Relaxed structures: NiCu5

In NiCu5, every Ni atom was replaced by Ir or Pt. Each began in the structure of NiCu5, and the atoms and the lattice relaxed within its symmetry.

PtCu5 (C2/m), relaxed in PBEsol:
{"group": "C2/m", "cell": {"a": 13.053, "b": 2.669, "c": 4.365, "beta": 107.44}, "sites": [["Cu", "2b", 0, 0.5, 0], ["Cu", "4i", 0.169, 0, 0.005], ["Cu", "4i", 0.1706, 0.5, 0.5024], ["Pt", "2c", 0, 0, 0.5]]}

IrCu5 (C2/m), held on the lattice of NiCu5, relaxed in PBEsol:
{"group": "C2/m", "cell": {"a": 12.963, "b": 2.52, "c": 4.322, "beta": 109.14}, "sites": [["Cu", "2b", 0, 0.5, 0], ["Cu", "4i", 0.1693, 0, 0.0082], ["Cu", "4i", 0.1703, 0.5, 0.5049], ["Ir", "2c", 0, 0, 0.5]]}
